Hg2Tl4Cl3F (C222)

This crystal was modelled from HgTl2F2 (I4/mmm) by replacing 75% of the F by Cl in an ordered pattern.

r2SCAN: meta-GGA DFT (our DFT code), gave the structure
G0W0@r2SCAN: many-body GW (VASP), at the r2SCAN geometry
PBEsol: plane-wave DFT (our DFT code), relaxed for itself

Computing times, on virtual CPUs of a shared AMD EPYC server
Method | k-points | One run
r2SCAN (our DFT code) | 4×4×4 | 86 s on 1 CPU
PBEsol (our DFT code) | 4×4×4 | 39 s on 1 CPU
GLLB-SC (GPAW) | 4×4×4 | not given
HSE06 (our DFT code) | 3×2×3 | 76 s on 1 CPU
PBE0-1/3 (our DFT code) | 3×2×3 | 1.8 min on 1 CPU
G0W0@r2SCAN (VASP) | 2×2×2 | not given
evGW@r2SCAN (VASP) | 2×2×2 | not given
One run is the wall time to compute the 10-atom cell from scratch, at fixed geometry with those k-points, plus any analysis of its bands, orbitals and charges, which differs between methods.

The cell's proportions changed by 25% as it relaxed. A machine-learned potential finds that this structure, once disturbed, distorts and gains at least 20 meV per atom. The G0W0@r2SCAN gap is rough, as its basis and k-mesh aren't fully converged. Spin-orbit coupling is left out of the properties listed below, though the crystal holds Hg and Tl.

The crystal is orthorhombic (C222). Its primitive cell in POSCAR format:
Hg2Tl4Cl3F
1.0
5.0072 5.0072 0
4.995 -4.995 0
-2.5036 -2.5036 -6.6022
Cl F Hg Tl
3 1 2 4
Direct
0.5 0.25 0.5
0 0.75 0.5
0.5 0.75 0.5
0 0.25 0.5
0 0.9567 0
0.5 0.5433 0
0.6704 0.0299 0.2809
0.1104 0.4701 0.2809
0.8896 0.4701 0.7191
0.3296 0.0299 0.7191

At 0 K, r2SCAN finds it unstable, with imaginary vibration at the zone centre (down to 26i cm⁻¹).

Property | r2SCAN | G0W0@r2SCAN | PBEsol
Band gap (eV) | 2.42 | 3.56 | 1.76
Formation energy (eV/atom) | −0.970 | n/a | −0.781
Volume per atom (Å³) | 33.03 | n/a | 31.42
Harmonic-mean hole mass (m_e) | 1.80 | n/a | 1.64
Mean electronic permittivity | 4.32 | n/a | 4.96

In r2SCAN the gap is indirect; the valence edge is mainly Cl p and Tl s; the conduction edge is mainly Tl p. evGW@r2SCAN tends to overestimate gaps. The self-consistent evGW@r2SCAN in the program VASP gives a band gap of 3.96 eV.